Relaxed structures: YSi

Shear strain was applied to YSi between [001] and [010]. The strain is the decrease of the right angle between them, in hundredths of a radian. Only the atoms relaxed in the strained cells.

YSi (Cmcm), relaxed in r2SCAN (VASP):
{"group": "Cmcm", "cell": {"a": 4.286, "b": 10.561, "c": 3.837}, "sites": [["Si", "4c", 0, 0.4244, 0.75], ["Y", "4c", 0, 0.1405, 0.75]]}

YSi (Cmcm), +0.75% shear strain between [001] and [010], relaxed in r2SCAN (VASP):
{"group": "C2/m", "cell": {"a": 10.561, "b": 4.285, "c": 3.837, "beta": 90.43}, "sites": [["Si", "4i", 0.0757, 0.5, 0.2508], ["Y", "4i", 0.1405, 0, 0.7511]]}

YSi (Cmcm), +0.75% shear strain between [001] and [010], relaxed in PBEsol (GPAW):
{"group": "C2/m", "cell": {"a": 10.454, "b": 4.233, "c": 3.804, "beta": 90.43}, "sites": [["Si", "4i", 0.0764, 0.5, 0.2509], ["Y", "4i", 0.1404, 0, 0.7512]]}

YSi (Cmcm), +1.5% shear strain between [001] and [010], relaxed in r2SCAN (VASP):
{"group": "C2/m", "cell": {"a": 10.561, "b": 4.285, "c": 3.837, "beta": 90.86}, "sites": [["Si", "4i", 0.0757, 0.5, 0.2515], ["Y", "4i", 0.1405, 0, 0.7522]]}

YSi (Cmcm), +1.5% shear strain between [001] and [010], relaxed in PBEsol (GPAW):
{"group": "C2/m", "cell": {"a": 10.454, "b": 4.233, "c": 3.804, "beta": 90.86}, "sites": [["Si", "4i", 0.0765, 0.5, 0.2518], ["Y", "4i", 0.1404, 0, 0.7525]]}

YSi (Cmcm), +2.25% shear strain between [001] and [010], relaxed in r2SCAN (VASP):
{"group": "C2/m", "cell": {"a": 10.562, "b": 4.285, "c": 3.837, "beta": 91.29}, "sites": [["Si", "4i", 0.0757, 0.5, 0.2523], ["Y", "4i", 0.1405, 0, 0.7533]]}

YSi (Cmcm), +2.25% shear strain between [001] and [010], relaxed in PBEsol (GPAW):
{"group": "C2/m", "cell": {"a": 10.455, "b": 4.233, "c": 3.804, "beta": 91.29}, "sites": [["Si", "4i", 0.0765, 0.5, 0.2527], ["Y", "4i", 0.1404, 0, 0.7537]]}
